Crystal record: Pt2Co3Cu3 (C222)

Pt2Co3Cu3 was modelled from PtCu3 (I4/mmm) by replacing 50% of the Cu by Co in an ordered pattern.

How was it computed?
We optimised the atoms and lattice with plane-wave PBEsol in our DFT code, keeping the symmetry. For comparison we relaxed it with the machine-learned potential MACE-MPA-0.

Computing times, on virtual CPUs of a shared AMD EPYC server
Method | k-points | One run
PBEsol (our DFT code) | 9×9×7 | 2.7 min on 1 CPU
r2SCAN (our DFT code) | 9×9×7 | 3.2 min on 2 CPUs
mBEEF (VASP) | 9×9×7 | not given
HSE06 (our DFT code) | 7×7×6 | 1.9 min on 12 CPUs
MACE-MPA-0 | n/a | under 1 s on 1 CPU
PBEsol+DMFT (w2dynamics) | 8×8×8 | not given
One run is the wall time to compute the 8-atom cell from scratch, at fixed geometry with those k-points, plus any analysis of its bands, orbitals and charges, which differs between methods. DMFT's k-points and times are for primitive cells, which can have fewer atoms, and one run covers its bands and all the iterations of its loop.

Bulk Pt2Co3Cu3 was computed with parallel spins. At its relaxed geometry under PBEsol, one antiparallel start ends about 55 meV per magnetic atom higher, and no other order was tried.

Where are the atoms?
The crystal is orthorhombic (C222). Its primitive cell in JSON:
{"lattice_angstrom": [[1.8061, 1.8061, -3.6961], [1.8061, 1.8061, 3.6961], [3.6145, -3.6145, 0.0]], "species": ["Cu", "Cu", "Cu", "Co", "Co", "Co", "Pt", "Pt"], "fractional": [[0.5, 0.5, 0.0046], [0.0, 0.0, 0.4954], [0.0, 0.5, 0.25], [0.0, 0.5, 0.75], [0.5, 0.0, 0.25], [0.5, 0.0, 0.75], [0.0, 0.0, 0.9938], [0.5, 0.5, 0.5062]]}

What does the calculation predict?
Property | Method and value
Formation energy (eV/atom) | PBEsol gives 0.031, MACE-MPA-0 gives 0.001
Spin moment per atom (μB) | PBEsol gives 0.72
Volume per atom (Å³) | PBEsol gives 12.06, MACE-MPA-0 gives 12.58
Bulk modulus (GPa) | PBEsol gives 213, MACE-MPA-0 gives 174

It has no band gap in PBEsol, and the states at the Fermi level are mainly Co d. Local-orbital PBEsol in the program CP2K has no result, as it didn't converge within the allowed steps. r2SCAN-L in the program VASP has no result, as it failed a test of convergence. Dynamical mean-field theory (PBEsol+DMFT in w2dynamics; U = 7.3 eV and J = 0.88 eV on Co d) describes the paramagnet at 600 K. Such results depend on U and J. The paramagnet is a metal whose quasiparticles are damped, so its mass enhancement is rough. It has a mass enhancement of 3.2 and unscreened d moments of up to 1.4 μB.

What is known of its stability?
At 0 K, PBEsol finds no imaginary vibration at the zone centre. In PBEsol it is unstable against its elements.